Relaxed structures from a DFT study of interstitial As in Y3Al5O12 (Ia-3d)

They can include metastable forms and reference structures, such as a clean host or a free molecule. Learned potentials proposed many of the starting structures, and made any amorphous part.

A periodic cell (Al20AsO48Y12, charge +1), relaxed in r2SCAN:
81
Lattice="6.0052 6.0052 -6.0052 6.0052 6.0052 6.0052 6.0052 -6.0052 -6.0052" pbc="T T T"
O 11.627 0.61 -10.238
Al 10.502 0.042 -9.026
Al 8.966 -2.656 -8.856
O 13.232 2.381 -8.656
O 9.37 1.235 -8.382
Al 12.029 3.012 -7.533
O 8.382 3.586 -7.247
O 7.815 -0.329 -6.588
O 12.558 4.306 -6.473
O 6.597 -4.244 -6.426
O 11.387 1.819 -6.392
Al 12.003 0.022 -6.062
Y 14.938 4.525 -6.133
Y 8.999 1.52 -6.005
Al 17.95 5.97 -5.987
Al 9.001 -1.464 -5.945
Al 9.046 4.557 -5.887
O 6.602 1.799 -5.63
O 10.242 -0.325 -5.388
O 7.74 5.607 -5.366
O 13.777 6.404 -5.444
O 14.133 2.707 -5.199
O 8.369 -2.626 -4.792
O 9.585 3.351 -4.774
Y 6.04 -3.029 -4.549
Al 5.932 2.987 -4.487
Y 11.912 3.162 -4.55
O 6.38 -0.61 -4.243
O 12.412 0.763 -4.205
O 11.63 5.446 -4.237
O 15.341 4.889 -3.651
O 8.648 1.217 -3.623
O 9.352 7.196 -3.635
O 4.642 2.44 -3.353
O 7.169 3.576 -3.372
O 13.211 8.456 -3.327
Al 8.986 -2.999 -3.051
Y 4.506 -0.04 -3.099
Y 13.463 6.098 -3.056
Al 7.506 0.015 -3.029
Y 10.572 0.026 -3.018
Al 8.98 2.983 -2.996
Y 7.478 5.98 -3.018
Al 10.486 5.992 -3.017
O 4.809 -2.445 -2.687
O 10.789 2.429 -2.646
O 13.159 3.86 -2.597
O 8.636 -1.204 -2.431
O 9.358 4.774 -2.433
O 2.519 0.475 -1.937
O 6.338 0.654 -1.854
O 5.58 5.398 -1.803
O 11.634 6.589 -1.815
Y 5.992 3.003 -1.497
Al 12.009 3.021 -1.523
Y 11.796 8.876 -1.468
O 9.611 8.606 -1.312
O 8.373 2.642 -1.234
O 3.557 3.384 -1.162
O 10.211 0.363 -0.661
O 7.767 6.319 -0.688
O 4.27 -0.377 -0.475
O 11.406 4.205 -0.363
Al 9.003 1.482 -0.077
Al 8.982 7.464 -0.129
Al 5.999 0.045 -0.038
Y 9.008 4.491 -0.02
Al 12.029 5.978 -0.029
Y 3.004 1.477 0.06
O 5.416 1.819 0.358
O 6.589 4.255 0.362
O 11.291 10.187 0.41
O 10.27 6.382 0.463
O 9.671 2.535 1.138
Al 6.005 3.034 1.494
O 8.698 4.557 2.307
As 8.099 7.294 2.327
O 4.743 3.588 2.571
Al 9.132 2.861 2.85
Al 7.796 4.953 3.737
O 6.189 5.156 4.272

A periodic cell (Al20AsO48Y12, charge -3), relaxed in r2SCAN:
81
Lattice="6.0052 6.0052 -6.0052 6.0052 6.0052 6.0052 6.0052 -6.0052 -6.0052" pbc="T T T"
As 11.162 1.113 -10.666
Al 8.989 3.034 -8.975
Al 10.469 -0.213 -8.92
O 13.258 2.418 -8.602
O 9.281 1.163 -8.283
O 11.588 -0.326 -7.542
Al 11.993 3.037 -7.527
O 8.445 3.404 -7.202
O 7.755 -0.401 -6.536
O 7.036 -3.781 -6.417
O 12.604 4.275 -6.393
O 11.393 1.912 -6.311
Al 6.209 5.673 -6.053
Al 9.083 -1.448 -6.036
Y 8.979 1.521 -5.976
Al 9.12 4.499 -6.007
Y 14.96 4.582 -6.036
Al 12.013 0.115 -5.904
O 6.573 1.826 -5.674
O 10.232 -0.314 -5.365
O 7.878 5.571 -5.398
O 13.745 6.414 -5.344
O 8.622 -2.567 -4.764
O 14.353 2.648 -4.798
O 9.686 3.387 -4.78
Y 6.398 -2.612 -4.529
Al 5.956 3.123 -4.455
Y 11.986 3.083 -4.486
O 6.391 -0.388 -4.199
O 12.377 0.692 -4.172
O 11.568 5.457 -4.244
O 8.82 1.13 -3.651
O 15.199 4.759 -3.613
O 9.351 7.249 -3.621
O 5.745 4.619 -3.484
O 4.715 2.311 -3.417
O 7.375 3.037 -3.418
O 13.145 8.395 -3.294
Y 10.51 -0.086 -3.019
Y 4.506 0.074 -2.997
Al 7.564 0.126 -2.958
Al 9.069 2.939 -2.955
Al 14.98 3.026 -3.025
Al 10.428 6 -3.019
Y 13.487 6.05 -3.031
Al 9.039 9.005 -2.982
Y 7.353 6.096 -2.948
O 4.813 -2.339 -2.683
O 13.177 3.711 -2.676
O 10.838 2.482 -2.574
O 8.51 -1.294 -2.5
O 2.627 1.298 -2.373
O 9.265 4.819 -2.437
O 6.403 0.667 -1.761
O 11.573 6.583 -1.795
Y 6.062 3.162 -1.62
Al 12.038 3.134 -1.468
Y 11.948 8.878 -1.523
O 3.669 3.468 -1.272
O 8.448 2.691 -1.191
O 9.595 8.635 -1.228
O 9.787 0.327 -1.033
O 4.249 -0.324 -0.636
O 7.778 6.447 -0.557
O 11.339 4.315 -0.336
Al 6.018 0.078 -0.012
Al 9.035 1.531 0.05
Y 3.055 1.557 -0.008
Y 8.956 4.551 0.013
Al 11.968 6.094 0.008
Al 8.997 7.552 0.019
O 11.332 10.126 0.146
O 5.408 1.862 0.341
O 6.601 4.302 0.414
O 10.203 6.427 0.613
O 9.094 2.827 1.257
Al 6.045 3.036 1.487
O 8.638 4.901 2.492
O 4.817 3.618 2.65
Al 7.519 6.11 3.022
O 6.421 5.464 4.214

A periodic cell (Al20AsO48Y12, charge +4, atomic moments summing to 0.9 μB), relaxed in r2SCAN:
81
Lattice="6.0052 6.0052 -6.0052 6.0052 6.0052 6.0052 6.0052 -6.0052 -6.0052" pbc="T T T"
O 11.507 0.412 -10.135
O 13.233 2.425 -8.653
As 10.973 1.065 -8.426
O 9.287 1.272 -8.326
Al 12.092 3.177 -7.533
O 8.364 3.399 -7.197
O 7.776 -0.373 -6.617
O 11.369 1.741 -6.606
O 6.557 -4.191 -6.307
O 12.588 4.264 -6.316
Y 14.865 4.513 -6.056
Al 9.021 -1.478 -6.035
Al 8.995 4.528 -5.99
Al 11.964 6.042 -5.954
Y 8.895 1.507 -5.899
O 6.633 1.745 -5.683
O 10.23 -0.313 -5.428
O 5.445 4.248 -5.403
O 7.766 5.676 -5.377
O 13.749 6.426 -5.413
O 8.419 -2.592 -4.788
O 14.321 2.604 -4.796
O 9.606 3.376 -4.778
Y 6.073 -2.828 -4.543
Al 6.214 2.868 -4.497
Y 11.975 3.043 -4.449
O 6.336 -0.57 -4.218
O 12.332 0.657 -4.192
O 11.642 5.398 -4.2
Al 4.881 4.717 -3.686
O 15.19 4.746 -3.701
O 8.561 1.265 -3.592
O 9.406 7.245 -3.597
O 4.838 2.787 -3.377
O 7.231 3.688 -3.321
O 13.195 8.432 -3.345
Al 9.037 -2.968 -3.016
Y 4.453 -0.021 -2.991
Al 7.464 0.024 -2.995
Y 10.453 0.019 -2.96
Al 9.039 3.022 -2.953
Al 14.86 2.994 -2.983
Y 7.677 6.012 -3.017
Al 10.546 6.032 -2.989
Y 13.5 6.005 -3.013
O 4.777 -2.362 -2.617
O 10.762 2.369 -2.61
O 13.142 3.596 -2.61
O 8.571 -1.199 -2.392
O 2.642 1.236 -2.409
O 9.418 4.81 -2.379
O 5.425 5.413 -1.941
O 6.307 0.638 -1.802
O 11.644 6.653 -1.781
Al 11.946 2.998 -1.472
Y 11.97 9.015 -1.505
Y 6.072 2.877 -1.413
O 8.423 2.638 -1.181
O 3.586 3.381 -1.241
O 9.593 8.667 -1.203
O 4.2 -0.353 -0.597
O 10.218 0.327 -0.551
O 7.724 6.355 -0.617
O 11.361 4.248 -0.376
Al 12.033 0.043 -0.079
Y 3.008 1.54 0.002
Y 9.02 4.508 0.014
Al 11.979 6.002 -0.042
Al 8.968 7.511 -0.004
Al 9.026 1.505 0.057
Al 6.038 5.952 0.162
O 5.359 1.795 0.415
O 6.569 4.209 0.356
O 10.206 6.417 0.628
O 9.623 2.641 1.285
Al 5.968 3.016 1.531
O 8.585 4.835 2.387
O 4.777 3.663 2.655
Al 8.889 3.126 2.996
Al 7.473 6.051 3.018
O 6.353 5.411 4.228

A periodic cell (Al20AsO48Y12, charge +2, atomic moments summing to 0.8 μB), relaxed in r2SCAN:
81
Lattice="6.0052 6.0052 -6.0052 6.0052 6.0052 6.0052 6.0052 -6.0052 -6.0052" pbc="T T T"
O 11.626 0.611 -10.235
Al 9.029 -2.975 -9
Al 10.477 -0.002 -9.046
Al 9.03 2.947 -9.029
O 13.223 2.439 -8.703
O 9.366 1.232 -8.416
Al 12.019 3.023 -7.552
O 8.419 3.577 -7.145
O 7.778 -0.352 -6.675
O 11.388 1.802 -6.447
O 12.64 4.217 -6.397
O 6.564 -4.246 -6.343
Al 11.895 -0.004 -6.175
Al 8.983 -1.477 -6.06
Y 8.977 1.502 -6.021
Y 14.986 4.529 -6.029
Al 9.217 4.477 -5.81
O 6.62 1.801 -5.682
O 7.864 5.637 -5.684
O 10.186 -0.339 -5.482
O 13.783 6.4 -5.376
O 8.391 -2.581 -4.823
O 14.43 2.621 -4.848
O 9.709 3.271 -4.735
Y 6.006 -2.962 -4.547
Al 5.991 2.99 -4.526
Y 12.027 3.014 -4.527
O 12.26 0.57 -4.351
O 6.382 -0.59 -4.253
O 11.635 5.376 -4.243
O 8.643 1.199 -3.655
O 15.35 4.795 -3.624
O 9.361 7.217 -3.64
O 4.769 2.362 -3.38
O 7.238 3.611 -3.438
O 13.232 8.44 -3.339
Al 8.993 -2.956 -3.051
Y 4.6 0.031 -2.979
Al 7.529 -0.007 -3.04
Y 10.52 -0.012 -3.011
Al 9.017 2.936 -3.021
Y 7.484 6.038 -3.04
Al 10.512 6.015 -3.046
Y 13.491 6.009 -3.021
O 4.774 -2.38 -2.668
O 13.259 3.529 -2.663
O 10.815 2.348 -2.641
O 9.377 4.774 -2.504
O 8.654 -1.2 -2.417
O 2.669 1.069 -2.077
O 5.613 5.372 -1.866
O 6.408 0.606 -1.809
O 11.624 6.624 -1.835
Al 1.922 -0.545 -1.63
Al 12.042 2.937 -1.526
Y 6.03 3.01 -1.536
Y 11.904 8.979 -1.517
O 8.387 2.619 -1.271
O 9.628 8.689 -1.29
O 3.633 3.394 -1.237
O 7.794 6.45 -0.823
O 4.297 -0.405 -0.58
O 10.149 0.405 -0.588
O 11.44 4.215 -0.45
Y 9.111 4.514 -0.265
Al 12.035 6.006 -0.052
Al 9.058 7.528 -0.13
Al 6.054 0.007 -0.01
Al 11.848 0.032 0.028
Al 8.958 1.544 0.008
Y 3.132 1.599 0.08
O 6.616 4.258 0.311
O 5.456 1.804 0.356
O 11.347 10.225 0.404
O 10.281 6.382 0.488
O 9.547 2.747 1.179
Al 6.047 3.044 1.481
As 7.972 6.179 1.729
O 4.781 3.617 2.563
O 8.519 4.775 2.799
O 6.216 5.345 4.293

A periodic cell (Al20AsO48Y12, atomic moments summing to 0.6 μB), relaxed in r2SCAN:
81
Lattice="6.0052 6.0052 -6.0052 6.0052 6.0052 6.0052 6.0052 -6.0052 -6.0052" pbc="T T T"
O 11.65 0.689 -10.286
Al 10.546 0.109 -9.065
Al 9.075 -2.723 -8.863
O 13.237 2.442 -8.657
O 9.425 1.296 -8.444
Al 12.036 3.072 -7.527
O 8.353 3.364 -7.347
O 7.811 -0.31 -6.607
O 6.653 -4.186 -6.484
O 11.374 1.886 -6.371
O 12.777 4.268 -6.426
Al 8.897 4.666 -6.283
Y 9 1.558 -6.062
Y 15.077 4.587 -6.089
Al 8.992 -1.47 -5.995
Al 6.037 0.032 -6.031
O 10.504 5.319 -6.046
O 6.596 1.839 -5.639
O 10.224 -0.337 -5.454
O 13.871 6.439 -5.485
O 7.737 5.668 -5.35
O 9.25 3.387 -4.892
O 8.383 -2.608 -4.81
As 13.649 2.258 -4.784
Y 6.023 -2.974 -4.556
Y 11.383 3.654 -4.636
Al 6 3.071 -4.538
O 6.381 -0.577 -4.262
O 11.818 5.715 -4.11
O 15.422 4.884 -3.652
O 8.62 1.23 -3.62
O 9.374 7.286 -3.591
O 4.751 2.521 -3.4
O 13.242 8.439 -3.449
O 7.171 3.647 -3.346
Y 4.455 0.098 -3.179
Al 9.003 -2.924 -3.052
Y 10.556 0.062 -3.104
Al 8.927 3.003 -3.062
Y 7.509 5.978 -3.096
Al 7.492 0.021 -3.028
Al 10.549 6.14 -2.984
Y 13.574 6.106 -2.951
O 10.82 2.456 -2.767
O 4.811 -2.318 -2.662
O 9.494 4.792 -2.578
O 13.296 3.836 -2.543
O 8.664 -1.162 -2.445
O 6.307 0.628 -1.842
O 5.603 5.452 -1.838
O 11.64 6.713 -1.743
O 2.858 0.036 -1.595
Al 12.043 3.049 -1.597
Y 12.037 9.075 -1.554
Y 6.011 3.021 -1.536
O 8.431 2.659 -1.276
O 9.673 8.722 -1.306
O 3.621 3.354 -1.162
O 7.86 6.251 -0.846
O 10.262 0.421 -0.682
O 11.418 4.237 -0.424
Al 9.116 7.393 -0.354
Al 12.034 0.061 -0.061
Al 9.071 1.545 -0.07
Al 5.994 5.995 -0.067
Al 6.127 0.103 -0.025
Y 9.033 4.481 -0.046
Y 3.095 1.454 0.118
O 5.418 1.82 0.316
O 6.611 4.205 0.253
O 11.399 10.28 0.339
O 10.252 6.382 0.508
O 9.671 2.636 1.16
Al 6.028 3.047 1.444
O 6.465 6.37 1.709
O 8.67 4.772 2.204
O 4.795 3.64 2.547
O 8.429 7.592 2.739
Al 9.036 3.054 2.923
Al 7.616 5.94 3.088
O 6.315 5.394 4.175
